Relaxed structures: Sc3TiIr4

In Sc3TiIr4, every Ir atom was replaced by Cu, Zn or Au. Each began in the structure of Sc3TiIr4, and the atoms and the lattice relaxed within its symmetry.

Sc3TiIr4 (P4/mmm), relaxed in PBEsol:
{"group": "P4/mmm", "cell": {"a": 3.074, "c": 13.424}, "sites": [["Ir", "2h", 0.5, 0.5, 0.1275], ["Ir", "2h", 0.5, 0.5, 0.3864], ["Sc", "1a", 0, 0, 0], ["Sc", "2g", 0, 0, 0.2515], ["Ti", "1b", 0, 0, 0.5]]}

Sc3TiCu4 (P4/mmm), spin-polarized, relaxed in PBEsol:
{"group": "P4/mmm", "cell": {"a": 3.164, "c": 12.688}, "sites": [["Cu", "2h", 0.5, 0.5, 0.1263], ["Cu", "2h", 0.5, 0.5, 0.3915], ["Sc", "1a", 0, 0, 0], ["Sc", "2g", 0, 0, 0.2562], ["Ti", "1b", 0, 0, 0.5]]}

Sc3TiZn4 (P4/mmm), relaxed in PBEsol:
{"group": "P4/mmm", "cell": {"a": 3.248, "c": 13.022}, "sites": [["Sc", "1a", 0, 0, 0], ["Sc", "2g", 0, 0, 0.2587], ["Ti", "1b", 0, 0, 0.5], ["Zn", "2h", 0.5, 0.5, 0.13], ["Zn", "2h", 0.5, 0.5, 0.3893]]}

Sc3TiAu4 (P4/mmm), spin-polarized, unstable to distortion according to a learned potential, relaxed in PBEsol:
{"group": "P4/mmm", "cell": {"a": 3.324, "c": 13.287}, "sites": [["Au", "2h", 0.5, 0.5, 0.1267], ["Au", "2h", 0.5, 0.5, 0.3849], ["Sc", "1a", 0, 0, 0], ["Sc", "2g", 0, 0, 0.2559], ["Ti", "1b", 0, 0, 0.5]]}

Sc3TiAu4 (P4/mmm), held on the lattice of Sc3TiIr4, relaxed in r2SCAN:
{"group": "P4/mmm", "cell": {"a": 3.094, "c": 13.55}, "sites": [["Au", "2h", 0.5, 0.5, 0.1253], ["Au", "2h", 0.5, 0.5, 0.3844], ["Sc", "1a", 0, 0, 0], ["Sc", "2g", 0, 0, 0.255], ["Ti", "1b", 0, 0, 0.5]]}

Sc3TiAu4 (P4/mmm), held on the lattice of Sc3TiIr4, relaxed in PBEsol:
{"group": "P4/mmm", "cell": {"a": 3.074, "c": 13.424}, "sites": [["Au", "2h", 0.5, 0.5, 0.1259], ["Au", "2h", 0.5, 0.5, 0.3839], ["Sc", "1a", 0, 0, 0], ["Sc", "2g", 0, 0, 0.2549], ["Ti", "1b", 0, 0, 0.5]]}
